Computed properties of Co3Pt3Ni2 (R3m)

The starting structure is that of Co (Fm-3m), with 3/8 of the Co replaced by Pt and 1/4 of the Co replaced by Ni in one ordered arrangement.

PBE: plane-wave DFT, gave the structure
PET-OMat-S: machine-learned potential, relaxed for itself
r2SCAN: meta-GGA DFT, at the PBE geometry

Computing times, on virtual CPUs of a shared Intel Xeon (Granite Rapids) server
Method | k-points | One run
PBE | 15×15×15 | 2.6 min on 16 CPUs
r2SCAN | 15×15×15 | 3.8 min on 12 CPUs
PET-OMat-S | n/a | under 1 s on 1 CPU
One run is the wall time to compute the 8-atom cell from scratch, at fixed geometry with those k-points, plus any analysis of its bands, orbitals and charges, which differs between methods.

The density of states is a broadened average over interpolated bands, and can be 20% or more from the value at the Fermi level itself. The spins were started parallel, and another order may lie lower.

Property | Method and value
Formation energy (eV/atom) | PBE gives 0.027, PET-OMat-S gives 0.022
Bulk modulus (GPa) | PET-OMat-S gives 195
Density of states within 0.4 eV of E_F (states/eV per atom) | PBE gives 1.25, r2SCAN gives 0.95

At 0 K, PET-OMat-S finds no imaginary vibration at the zone centre. In PBE it is unstable against its elements.

data_Co3Pt3Ni2
_symmetry_space_group_name_H-M 'R3m'
_symmetry_Int_Tables_number 160
_cell_length_a 2.667
_cell_length_b 2.667
_cell_length_c 50.953
_cell_angle_alpha 90
_cell_angle_beta 90
_cell_angle_gamma 120
loop_
_atom_site_label
_atom_site_fract_x
_atom_site_fract_y
_atom_site_fract_z
Co1 0 0 0.5023
Co2 0 0 0.2549
Co3 0 0 0.6256
Ni1 0 0 0.9976
Ni2 0 0 0.3691
Pt1 0 0 0.7448
Pt2 0 0 0.1273
Pt3 0 0 0.8783